Trigonal Zn5Se4Te from first principles

The starting structure is that of Zn5SSe4 (R3m), with S replaced by Te.

The geometry is from LDA (VASP, 450 eV cutoff) under symmetry constraints. Single-point runs followed with SCAN (VASP). Values from the machine-learned potential PET-OMat-S follow a separate relaxation.

Computing times, on virtual CPUs of a shared server
Method | k-points | One run
LDA (VASP) | 7×7×7 | 7.7 min on 1 CPU
SCAN (VASP) | 7×7×7 | 21 min on 6 CPUs
PET-OMat-S | n/a | under 1 s on 1 CPU
One run is the wall time to compute the 10-atom cell from scratch, at fixed geometry with those k-points, plus any analysis of its bands, orbitals and charges, which differs between methods.

Spin-orbit coupling is left out of the properties listed below, though the crystal holds Te.

data_Zn5Se4Te
_symmetry_space_group_name_H-M 'R3m'
_symmetry_Int_Tables_number 160
_cell_length_a 4.007
_cell_length_b 4.007
_cell_length_c 49.061
_cell_angle_alpha 90
_cell_angle_beta 90
_cell_angle_gamma 120
loop_
_atom_site_label
_atom_site_fract_x
_atom_site_fract_y
_atom_site_fract_z
Zn1 0 0 0.0033
Zn2 0 0 0.5963
Zn3 0 0 0.1984
Zn4 0 0 0.8001
Zn5 0 0 0.4018
Se1 0 0 0.5473
Se2 0 0 0.1491
Se3 0 0 0.7508
Se4 0 0 0.3525
Te1 0 0 0.9505

Property | LDA | PET-OMat-S | SCAN
Band gap (eV) | 0.42 | n/a | 1.00
Formation energy (eV/atom) | −0.590 | −0.648 | n/a
Volume per atom (Å³) | 22.74 | 24.79 | n/a
Bulk modulus (GPa) | 67 | 52 | n/a
Harmonic-mean electron mass (m_e) | 0.082 | n/a | n/a
Harmonic-mean hole mass (m_e) | 0.24 | n/a | n/a
Shear modulus (GPa) | 29 | 26 | n/a
Debye temperature from elasticity (K) | 269 | 256 | n/a

In LDA the gap is direct; the valence edge is mainly Te p; the conduction edge is mainly Zn s and Se s.

A sample of this composition has been made, with a cell that fits F-43m (Suthagar et al., 2012).

At 0 K, LDA finds no imaginary vibration at the zone centre.